Relaxed structures: TaMo3

The Ta and Mo atoms of TaMo3 were arranged in different patterns on the sites that they share. All patterns used one cell of 8 atoms, and the atoms and the lattice relaxed.

TaMo3 (I4/mmm), relaxed in PBE:
{"group": "I4/mmm", "cell": {"a": 4.517, "c": 6.393}, "sites": [["Mo", "2b", 0, 0, 0.5], ["Mo", "4d", 0, 0.5, 0.25], ["Ta", "2a", 0, 0, 0]]}

TaMo3 (P4/mmm), relaxed in PBE:
{"group": "P4/mmm", "cell": {"a": 3.193, "c": 6.405}, "sites": [["Mo", "1b", 0, 0, 0.5], ["Mo", "2h", 0.5, 0.5, 0.2558], ["Ta", "1a", 0, 0, 0]]}

TaMo3 (Pmma), relaxed in PBE:
{"group": "Pmma", "cell": {"a": 4.528, "b": 4.503, "c": 6.404}, "sites": [["Mo", "2e", 0.25, 0, 0.6224], ["Mo", "2f", 0.25, 0.5, 0.3788], ["Mo", "2f", 0.25, 0.5, 0.8736], ["Ta", "2e", 0.25, 0, 0.1296]]}
